Crystal record: SnCuO2 (P21/m)

This crystal was built from SnZnO2 (P21/m; itself made from SnO by substitution) by replacing Zn by Cd, then replacing Cd by Cu.

VASP relaxed the cell in r2SCAN, with PBE PAW potentials (O, Cu, Sn_d), a 520 eV cutoff, Gaussian smearing of 0.1 eV.

Computing times, on virtual CPUs of a shared Intel Xeon server
Method | k-points | One run
r2SCAN (VASP) | 9×12×5 | not given
r2SCAN (GPAW) | 9×12×5 | 8.3 min on 8 CPUs
r2SCAN+D3(BJ) (VASP) | 9×12×5 | not given
One run is the wall time to compute the 8-atom cell from scratch, at fixed geometry with those k-points, plus any analysis of its bands, orbitals and charges, which differs between methods.

The density of states is a broadened average over interpolated bands, and can be 20% or more from the value at the Fermi level itself.

The crystal is monoclinic (P21/m). Its primitive cell in extended XYZ format, in Å:
8
Lattice="4.4024 0 1.2028 0 3.3106 0 1.8407 0 7.6801" pbc="T T T"
O 1.754 0.828 4.609
O 5.736 2.483 7.953
O 0.508 0.828 0.93
O 4.489 2.483 4.274
Cu 4.837 2.483 6.172
Cu 1.406 0.828 2.711
Sn 2.723 0.828 6.418
Sn 3.52 2.483 2.465

Property | r2SCAN
Formation energy (eV/atom) | −0.969
Volume per atom (Å³) | 13.08
Density of states at E_F (states/eV per atom) | 0.44

It has no band gap in r2SCAN, and the states at the Fermi level are mainly Cu d and O p. The machine-learned potential SevenNet-0 has no result, as it relaxes the crystal to another structure.